Tetragonal Mg2Zn2SSeTe2 from first principles

This crystal was modelled from Zn4SSeTe2 (I-4; itself made from ZnSe by substitution) by making a 2 + 2 superlattice of Zn and Cd (001) planes, then replacing Cd by Mg.

How was it computed?
VASP relaxed the cell in HSE06, with PBE PAW potentials (Mg, S, Zn, Se, Te_GW), a 450 eV cutoff, Gaussian smearing of 0.02 eV, 25% exact exchange screened at 0.2 1/Å, and energies, forces and stresses corrected to twice the k-points along each axis by r2SCAN's change. A copy was also relaxed with r2SCAN (VASP).

Computing times, on virtual CPUs of a shared Intel Xeon server
Method | k-points | One run
HSE06 (VASP) | 2×2×1 | 4.8 min on 2 CPUs
r2SCAN (VASP) | 4×4×2 | 4.3 min on 4 CPUs
MN15 (VASP) | 3×3×1 | 2.1 min on 8 CPUs
One run is the wall time to compute the 16-atom cell from scratch, at fixed geometry with those k-points, plus any analysis of its bands, orbitals and charges, which differs between methods. Semilocal runs correct the energies, forces and stresses of HSE06 (VASP) for a coarse k-mesh, and a single run's time leaves them out.

Spin-orbit coupling is left out of the properties listed below, though the crystal holds Te. The formation energy's elemental references include the S8 molecule. The HSE06 k-mesh is coarse, which can put its gap about 0.1 eV off.

Where are the atoms?
{"space_group": "P-4 (No. 81)", "abc_angstrom": [5.977, 5.977, 11.976], "angles": [90, 90, 90], "sites": [["S", "2g", 0.5, 0, 0.2366], ["Mg", "4h", 0.2124, 0.2598, 0.6343], ["Zn", "4h", 0.2795, 0.2435, 0.122], ["Se", "1c", 0.5, 0.5, 0], ["Se", "1b", 0, 0, 0.5], ["Te", "1a", 0, 0, 0], ["Te", "1d", 0.5, 0.5, 0.5], ["Te", "2g", 0, 0.5, 0.2399]]}

What does the calculation predict?
Property | HSE06 | r2SCAN
Band gap (eV) | 2.70 | 2.32
Formation energy (eV/atom) | −0.977 | −0.989
Volume per atom (Å³) | 26.74 | 26.54

In HSE06 the gap is direct in this ordered cell; the conduction edge is mainly Zn s and Te s. MN15 typically makes a semiconductor's gap 1.1 eV too wide. The hybrid MN15 in the program VASP disagrees on the band gap, giving 3.71 eV. vdW-DF2 typically makes a semiconductor's gap 1.0 eV too narrow. VdW-DF2 in the program VASP disagrees on the band gap, giving 1.60 eV.

What is known of its stability?
At 0 K, the machine-learned potential MACE-MPA-0+D3(BJ) finds no imaginary vibration in a supercell of 64 atoms.